Relaxed structures: RbAuCdS2

Films of RbAuCdS2 with (001) faces were cut to different thicknesses. Each has the bulk's composition, and bare surfaces. The in-plane lattice was held at the bulk's, and all atoms relaxed.

RbAuCdS2 (Pcca), relaxed in r2SCAN:
{"group": "Pcca", "cell": {"a": 13.918, "b": 5.667, "c": 7.029}, "sites": [["Au", "4e", 0.25, 0.5, 0.3584], ["Cd", "4d", 0.25, 0, 0.1039], ["Rb", "4c", 0, 0.2885, 0.25], ["S", "8f", 0.1373, 0.1994, 0.8555]]}

The (001) surface of RbAuCdS2 (Pcca), 3.5 Å film, relaxed in r2SCAN:
10
Lattice="13.9181 0 0 0 5.6596 0 0 0 15.0251" pbc="T T F"
Cd 3.48 0 6.17
S 1.618 1.435 6.351
Au 3.48 2.83 6.385
S 5.341 4.224 6.351
Rb 6.959 1.442 7.513
Rb 0 4.218 7.513
Au 10.439 2.83 8.64
S 12.3 1.435 8.674
S 8.577 4.224 8.674
Cd 10.439 0 8.855

The (001) surface of RbAuCdS2 (Pcca), 3.5 Å film, relaxed in PBEsol:
10
Lattice="13.716 0 0 0 5.5964 0 0 0 15.0251" pbc="T T F"
Cd 3.429 0 6.201
S 1.57 1.423 6.371
Au 3.429 2.798 6.409
S 5.288 4.173 6.371
Rb 6.858 1.412 7.513
Rb 0 4.185 7.513
Au 10.287 2.798 8.616
S 12.146 1.423 8.655
S 8.428 4.173 8.655
Cd 10.287 0 8.824

The (001) surface of RbAuCdS2 (Pcca), 3.5 Å film, relaxed in HSE06:
10
Lattice="13.9528 0 0 0 5.7855 0 0 0 15.0251" pbc="T T F"
Cd 3.488 0 6.17
S 1.657 1.464 6.345
S 5.319 4.322 6.345
Au 3.488 2.893 6.376
Rb 6.976 1.505 7.513
Rb 0 4.281 7.513
Au 10.465 2.893 8.65
S 12.295 1.464 8.68
S 8.634 4.322 8.68
Cd 10.465 0 8.855

The (001) surface of RbAuCdS2 (Pcca), 7.0 Å film, relaxed in r2SCAN:
20
Lattice="13.9181 0 0 0 5.6596 0 0 0 18.5057" pbc="T T F"
Cd 10.439 0 6.015
S 12.285 1.41 6.394
S 8.592 4.249 6.394
Au 10.439 2.83 6.453
Rb 6.794 1.45 7.233
Rb 0.165 4.21 7.233
S 1.647 1.402 8.532
Au 3.48 2.83 8.546
S 5.312 4.257 8.532
Cd 3.48 0 9.157
Cd 10.439 0 9.348
S 8.606 1.402 9.974
Au 10.439 2.83 9.96
S 12.271 4.257 9.974
Rb 13.753 1.45 11.273
Rb 7.124 4.21 11.273
S 5.326 1.41 12.112
Au 3.48 2.83 12.053
S 1.633 4.249 12.112
Cd 3.48 0 12.49

The (001) surface of RbAuCdS2 (Pcca), 7.0 Å film, relaxed in PBEsol:
20
Lattice="13.716 0 0 0 5.5964 0 0 0 18.5057" pbc="T T F"
Cd 10.287 0 6.086
S 12.126 1.392 6.503
S 8.448 4.204 6.503
Au 10.287 2.798 6.589
Rb 6.677 1.422 7.282
Rb 0.181 4.174 7.282
S 1.604 1.384 8.528
S 5.254 4.212 8.528
Au 3.429 2.798 8.561
Cd 3.429 0 9.203
Cd 10.287 0 9.303
Au 10.287 2.798 9.945
S 8.462 1.384 9.978
S 12.112 4.212 9.978
Rb 13.535 1.422 11.224
Rb 7.039 4.174 11.224
Au 3.429 2.798 11.917
S 5.268 1.392 12.003
S 1.59 4.204 12.003
Cd 3.429 0 12.419

The (001) surface of RbAuCdS2 (Pcca), 10.4 Å film, relaxed in r2SCAN:
30
Lattice="13.9181 0 0 0 5.6596 0 0 0 21.9863" pbc="T T F"
Cd 10.439 0 5.666
S 12.165 1.278 6.707
Au 10.439 2.83 6.727
S 8.712 4.381 6.707
Rb 6.627 1.512 7.584
Rb 0.332 4.148 7.584
S 1.799 1.251 8.329
S 5.16 4.409 8.329
Au 3.48 2.83 8.357
Cd 10.439 0 8.728
Cd 3.48 0 9.74
S 8.837 1.155 10.249
Au 10.439 2.83 10.226
S 12.04 4.505 10.249
Rb 0 1.656 10.993
Rb 6.959 4.003 10.993
S 5.081 1.155 11.737
S 1.878 4.505 11.737
Au 3.48 2.83 11.76
Cd 10.439 0 12.247
Cd 3.48 0 13.258
Au 10.439 2.83 13.63
S 12.119 1.251 13.658
S 8.758 4.409 13.658
Rb 7.291 1.512 14.402
Rb 13.586 4.148 14.402
S 1.753 1.278 15.28
Au 3.48 2.83 15.259
S 5.206 4.381 15.28
Cd 3.48 0 16.32

The (001) surface of RbAuCdS2 (Pcca), 10.4 Å film, relaxed in PBEsol:
30
Lattice="13.716 0 0 0 5.5964 0 0 0 21.9863" pbc="T T F"
Cd 10.287 0 5.758
S 12.016 1.267 6.796
Au 10.287 2.798 6.848
S 8.558 4.329 6.796
Rb 6.536 1.485 7.63
Rb 0.322 4.111 7.63
S 1.753 1.236 8.341
S 5.105 4.361 8.341
Au 3.429 2.798 8.407
Cd 10.287 0 8.757
Cd 3.429 0 9.753
S 8.692 1.136 10.282
Au 10.287 2.798 10.262
S 11.882 4.461 10.282
Rb 0 1.634 10.993
Rb 6.858 3.962 10.993
S 5.024 1.136 11.704
Au 3.429 2.798 11.724
S 1.834 4.461 11.704
Cd 10.287 0 12.233
Cd 3.429 0 13.23
S 11.963 1.236 13.645
Au 10.287 2.798 13.579
S 8.611 4.361 13.645
Rb 7.18 1.485 14.356
Rb 13.394 4.111 14.356
Au 3.429 2.798 15.138
S 1.7 1.267 15.19
S 5.158 4.329 15.19
Cd 3.429 0 16.228

The (001) surface of RbAuCdS2 (Pcca), 10.4 Å film, relaxed in HSE06:
30
Lattice="13.9528 0 0 0 5.7855 0 0 0 21.9863" pbc="T T F"
Cd 10.465 0 5.523
S 12.144 1.3 6.585
Au 10.465 2.893 6.562
S 8.785 4.486 6.585
Rb 6.585 1.509 7.612
Rb 0.392 4.276 7.612
S 1.843 1.28 8.381
Au 3.488 2.893 8.363
S 5.134 4.506 8.381
Cd 10.465 0 8.626
Cd 3.488 0 9.81
Au 10.465 2.893 10.143
S 8.91 1.178 10.172
S 12.019 4.607 10.172
Rb 0 1.707 10.993
Rb 6.976 4.078 10.993
S 5.043 1.178 11.815
Au 3.488 2.893 11.843
S 1.933 4.607 11.815
Cd 10.465 0 12.177
Cd 3.488 0 13.361
S 12.11 1.28 13.605
Au 10.465 2.893 13.624
S 8.819 4.506 13.605
Rb 7.368 1.509 14.374
Rb 13.561 4.276 14.374
S 1.809 1.3 15.401
Au 3.488 2.893 15.424
S 5.168 4.486 15.401
Cd 3.488 0 16.463

The (001) surface of RbAuCdS2 (Pcca), 13.9 Å film, relaxed in r2SCAN:
40
Lattice="13.9181 0 0 0 5.6596 0 0 0 25.4669" pbc="T T F"
Cd 10.439 0 5.564
S 12.148 1.262 6.671
Au 10.439 2.83 6.673
S 8.729 4.397 6.671
Rb 6.581 1.505 7.592
Rb 0.378 4.154 7.592
S 1.786 1.261 8.349
S 5.173 4.399 8.349
Au 3.48 2.83 8.371
Cd 10.439 0 8.621
Cd 3.48 0 9.776
S 8.851 1.144 10.2
Au 10.439 2.83 10.198
S 12.026 4.516 10.2
Rb 0.08 1.646 11.095
Rb 6.879 4.013 11.095
S 5.037 1.118 11.714
S 1.922 4.541 11.714
Au 3.48 2.83 11.769
Cd 10.439 0 12.061
Cd 3.48 0 13.405
Au 10.439 2.83 13.698
S 11.996 1.118 13.753
S 8.881 4.541 13.753
Rb 7.039 1.646 14.372
Rb 13.838 4.013 14.372
S 1.892 1.144 15.267
Au 3.48 2.83 15.269
S 5.067 4.516 15.267
Cd 10.439 0 15.691
Cd 3.48 0 16.846
S 8.745 1.261 17.118
Au 10.439 2.83 17.096
S 12.133 4.399 17.118
Rb 13.54 1.505 17.875
Rb 7.337 4.154 17.875
S 5.189 1.262 18.796
Au 3.48 2.83 18.794
S 1.77 4.397 18.796
Cd 3.48 0 19.903

The (001) surface of RbAuCdS2 (Pcca), 13.9 Å film, relaxed in PBEsol:
40
Lattice="13.716 0 0 0 5.5964 0 0 0 25.4669" pbc="T T F"
Cd 10.287 0 5.665
S 12.003 1.255 6.758
Au 10.287 2.798 6.788
S 8.571 4.342 6.758
Rb 6.486 1.482 7.636
Rb 0.372 4.114 7.636
S 1.742 1.244 8.384
Au 3.429 2.798 8.449
S 5.116 4.352 8.384
Cd 10.287 0 8.664
Cd 3.429 0 9.812
S 8.701 1.129 10.235
Au 10.287 2.798 10.244
S 11.873 4.467 10.235
Rb 0.075 1.623 11.105
Rb 6.783 3.974 11.105
S 4.979 1.099 11.718
S 1.879 4.497 11.718
Au 3.429 2.798 11.781
Cd 10.287 0 12.061
Cd 3.429 0 13.406
S 11.837 1.099 13.749
Au 10.287 2.798 13.686
S 8.737 4.497 13.749
Rb 6.933 1.623 14.362
Rb 13.641 3.974 14.362
S 1.843 1.129 15.232
Au 3.429 2.798 15.223
S 5.015 4.467 15.232
Cd 10.287 0 15.655
Cd 3.429 0 16.803
Au 10.287 2.798 17.018
S 8.6 1.244 17.083
S 11.974 4.352 17.083
Rb 13.344 1.482 17.831
Rb 7.23 4.114 17.831
S 5.145 1.255 18.709
Au 3.429 2.798 18.679
S 1.713 4.342 18.709
Cd 3.429 0 19.802

The (001) surface of RbAuCdS2 (Pcca), 13.9 Å film, relaxed in HSE06:
40
Lattice="13.9528 0 0 0 5.7855 0 0 0 25.4669" pbc="T T F"
Cd 10.465 0 5.408
S 12.129 1.286 6.521
Au 10.465 2.893 6.487
S 8.8 4.5 6.521
Rb 6.531 1.507 7.62
Rb 0.445 4.278 7.62
S 1.829 1.29 8.39
Au 3.488 2.893 8.372
S 5.147 4.496 8.39
Cd 10.465 0 8.501
Cd 3.488 0 9.832
S 8.927 1.166 10.102
Au 10.465 2.893 10.096
S 12.003 4.62 10.102
Rb 0.097 1.67 11.093
Rb 6.879 4.116 11.093
S 5.003 1.146 11.78
Au 3.488 2.893 11.826
S 1.974 4.64 11.78
Cd 10.465 0 11.977
Cd 3.488 0 13.49
Au 10.465 2.893 13.641
S 11.979 1.146 13.687
S 8.95 4.64 13.687
Rb 7.074 1.67 14.374
Rb 13.856 4.116 14.374
S 1.95 1.166 15.365
Au 3.488 2.893 15.371
S 5.026 4.62 15.365
Cd 10.465 0 15.635
Cd 3.488 0 16.966
S 8.805 1.29 17.077
Au 10.465 2.893 17.095
S 12.124 4.496 17.077
Rb 13.508 1.507 17.847
Rb 7.421 4.278 17.847
S 5.153 1.286 18.946
S 1.824 4.5 18.946
Au 3.488 2.893 18.98
Cd 3.488 0 20.059
